Relaxed structures: In3GaAl2N6

Biaxial strain was applied to In3GaAl2N6 in the (10-10) plane. Positive strain is tensile. Indices refer to the conventional cell of the ordered crystal (P3m1). The atoms and the rest of the lattice relaxed, so that the only stress is the imposed one.

In3GaAl2N6 (P3m1), +0.5% biaxial strain in the (10-10) plane, relaxed in r2SCAN (VASP):
{"group": "Cm", "cell": {"a": 5.752, "b": 3.351, "c": 16.455, "beta": 90.01}, "sites": [["Al", "2a", 0, 0, 0.1483], ["Al", "2a", 0.3332, 0, 0.0006], ["Ga", "2a", 0.4996, 0.5, 0.849], ["In", "2a", 0.3338, 0, 0.6808], ["In", "2a", 0.3341, 0, 0.3149], ["In", "2a", 0.4996, 0.5, 0.498], ["N", "2a", 0.3338, 0, 0.8861], ["N", "2a", 0.334, 0, 0.1809], ["N", "2a", 0.3345, 0, 0.5495], ["N", "2a", 0.4989, 0.5, 0.7314], ["N", "2a", 0.4992, 0.5, 0.3666], ["N", "2a", 0.4993, 0.5, 0.0339]]}

In3GaAl2N6 (P3m1), +0.5% biaxial strain in the (10-10) plane, relaxed in PBEsol (VASP):
{"group": "Cm", "cell": {"a": 5.745, "b": 3.346, "c": 16.426, "beta": 90.0}, "sites": [["Al", "2a", 0.3333, 0, 0.9992], ["Al", "2a", 0.4999, 0.5, 0.851], ["Ga", "2a", 0.4999, 0.5, 0.1514], ["In", "2a", 0.3339, 0, 0.3196], ["In", "2a", 0.3339, 0, 0.6848], ["In", "2a", 0.4995, 0.5, 0.502], ["N", "2a", 0.3339, 0, 0.8185], ["N", "2a", 0.3341, 0, 0.1145], ["N", "2a", 0.3343, 0, 0.4507], ["N", "2a", 0.499, 0.5, 0.269], ["N", "2a", 0.4991, 0.5, 0.6332], ["N", "2a", 0.4992, 0.5, 0.966]]}

In3GaAl2N6 (P3m1), +1% biaxial strain in the (10-10) plane, relaxed in r2SCAN (VASP):
{"group": "Cm", "cell": {"a": 5.73, "b": 3.367, "c": 16.537, "beta": 90.01}, "sites": [["Al", "2a", 0.0001, 0, 0.1482], ["Al", "2a", 0.3331, 0, 0.0005], ["Ga", "2a", 0.4994, 0.5, 0.8489], ["In", "2a", 0.3343, 0, 0.6806], ["In", "2a", 0.3347, 0, 0.3149], ["In", "2a", 0.4991, 0.5, 0.4979], ["N", "2a", 0.3344, 0, 0.8862], ["N", "2a", 0.3346, 0, 0.1811], ["N", "2a", 0.3355, 0, 0.5496], ["N", "2a", 0.4979, 0.5, 0.7315], ["N", "2a", 0.4983, 0.5, 0.3668], ["N", "2a", 0.4986, 0.5, 0.034]]}

In3GaAl2N6 (P3m1), +1% biaxial strain in the (10-10) plane, relaxed in PBEsol (VASP):
{"group": "Cm", "cell": {"a": 5.722, "b": 3.363, "c": 16.508, "beta": 90.0}, "sites": [["Al", "2a", 0.0002, 0, 0.8511], ["Al", "2a", 0.1668, 0.5, 0.9994], ["Ga", "2a", 0.0001, 0, 0.1516], ["In", "2a", 0.001, 0, 0.5021], ["In", "2a", 0.1655, 0.5, 0.6848], ["In", "2a", 0.1655, 0.5, 0.3198], ["N", "2a", 0.0015, 0, 0.9659], ["N", "2a", 0.0019, 0, 0.633], ["N", "2a", 0.002, 0, 0.2689], ["N", "2a", 0.1646, 0.5, 0.4506], ["N", "2a", 0.1652, 0.5, 0.1144], ["N", "2a", 0.1655, 0.5, 0.8184]]}

In3GaAl2N6 (P3m1), +1.5% biaxial strain in the (10-10) plane, relaxed in r2SCAN (VASP):
{"group": "Cm", "cell": {"a": 5.708, "b": 3.384, "c": 16.619, "beta": 90.01}, "sites": [["Al", "2a", 0.0001, 0, 0.1481], ["Al", "2a", 0.333, 0, 0.0003], ["Ga", "2a", 0.4993, 0.5, 0.8487], ["In", "2a", 0.3349, 0, 0.6805], ["In", "2a", 0.3352, 0, 0.3148], ["In", "2a", 0.4986, 0.5, 0.4978], ["N", "2a", 0.3351, 0, 0.8863], ["N", "2a", 0.3351, 0, 0.1812], ["N", "2a", 0.3365, 0, 0.5497], ["N", "2a", 0.4969, 0.5, 0.7315], ["N", "2a", 0.4973, 0.5, 0.3669], ["N", "2a", 0.498, 0.5, 0.0342]]}

In3GaAl2N6 (P3m1), +1.5% biaxial strain in the (10-10) plane, relaxed in PBEsol (VASP):
{"group": "Cm", "cell": {"a": 5.7, "b": 3.38, "c": 16.589, "beta": 90.0}, "sites": [["Al", "2a", 0.3331, 0, 0.0005], ["Al", "2a", 0.4998, 0.5, 0.1488], ["Ga", "2a", 0.4998, 0.5, 0.8482], ["In", "2a", 0.335, 0, 0.3151], ["In", "2a", 0.3351, 0, 0.6801], ["In", "2a", 0.4984, 0.5, 0.4978], ["N", "2a", 0.3351, 0, 0.1818], ["N", "2a", 0.3355, 0, 0.8857], ["N", "2a", 0.3364, 0, 0.5495], ["N", "2a", 0.497, 0.5, 0.7311], ["N", "2a", 0.497, 0.5, 0.3671], ["N", "2a", 0.4977, 0.5, 0.0343]]}

In3GaAl2N6 (P3m1), +1.5% biaxial strain in the (10-10) plane, other dimensions held, relaxed in r2SCAN (VASP):
{"group": "Cm", "cell": {"a": 5.775, "b": 3.384, "c": 16.619, "beta": 90.0}, "sites": [["Al", "2a", 0.0001, 0, 0.1481], ["Al", "2a", 0.3331, 0, 0.0004], ["Ga", "2a", 0.4997, 0.5, 0.8487], ["In", "2a", 0.3342, 0, 0.6808], ["In", "2a", 0.3344, 0, 0.3152], ["In", "2a", 0.4992, 0.5, 0.4981], ["N", "2a", 0.3342, 0, 0.8861], ["N", "2a", 0.3343, 0, 0.1811], ["N", "2a", 0.335, 0, 0.5494], ["N", "2a", 0.4983, 0.5, 0.7312], ["N", "2a", 0.4985, 0.5, 0.3667], ["N", "2a", 0.499, 0.5, 0.034]]}

In3GaAl2N6 (P3m1), +1.5% biaxial strain in the (10-10) plane, other dimensions held, relaxed in PBEsol (VASP):
{"group": "Cm", "cell": {"a": 5.767, "b": 3.38, "c": 16.589, "beta": 90.0}, "sites": [["Al", "2a", 0.3331, 0, 0.0005], ["Al", "2a", 0.5, 0.5, 0.1488], ["Ga", "2a", 0.4999, 0.5, 0.8483], ["In", "2a", 0.3343, 0, 0.3155], ["In", "2a", 0.3343, 0, 0.6803], ["In", "2a", 0.4991, 0.5, 0.4981], ["N", "2a", 0.3343, 0, 0.1817], ["N", "2a", 0.3344, 0, 0.8855], ["N", "2a", 0.335, 0, 0.5493], ["N", "2a", 0.4984, 0.5, 0.7308], ["N", "2a", 0.4984, 0.5, 0.367], ["N", "2a", 0.4988, 0.5, 0.0341]]}
